Crystal record: Na4AgAlSn2 (C2/m)

The starting structure is that of Na2HgPb (Cmcm), with Pb replaced by Sn and Hg replaced by equal parts of Ag and Al in one ordered arrangement.

Method
Structure relaxed by PBEsol in the program VASP. Relaxed separately: the machine-learned potential PET-OMAD-S.

Computing times, on virtual CPUs of a shared server
Method | k-points | One run
PBEsol (VASP) | 6×6×7 | 4.4 min on 1 CPU
PET-OMAD-S | n/a | under 1 s on 1 CPU
One run is the wall time to compute the 8-atom cell from scratch, at fixed geometry with those k-points, plus any analysis of its bands, orbitals and charges, which differs between methods.

The density of states is a broadened average over interpolated bands, and can be 20% or more from the value at the Fermi level itself. The orbitals' densities at the program's own Fermi level add up to more than the PBEsol density of states. Two such values in three are over 10% too low, and some by half. The k-mesh alone can make changes of about 3% in the density of states, so its trend here is hardly resolved.

Structure
The crystal is monoclinic (C2/m). Its primitive cell in POSCAR format:
Na4AgAlSn2
1.0
-0.1486 4.7727 -3.9174
-0.1486 -4.7727 -3.9174
-5.5536 0 -0.0004
Na Al Ag Sn
4 1 1 2
Direct
0.4734 0.8319 0.2475
0.1681 0.5266 0.7525
0.5266 0.1681 0.7525
0.8319 0.4734 0.2475
0 0 0.5
0 0 0
0.2946 0.2946 0.2575
0.7054 0.7054 0.7425

Stability
At 0 K, PET-OMAD-S finds no imaginary vibration in a supercell of 64 atoms.

Properties
Method | Formation energy (eV/atom) | Volume per atom (Å³) | Bulk modulus (GPa) | Density of states at E_F (states/eV per atom)
PBEsol | −0.136 | 25.96 | n/a | 0.16
PET-OMAD-S | −0.129 | 25.99 | 22 | n/a

It has no band gap in PBEsol. Local-orbital PBE in the program CP2K has no result, as its relaxation didn't settle in 14 steps.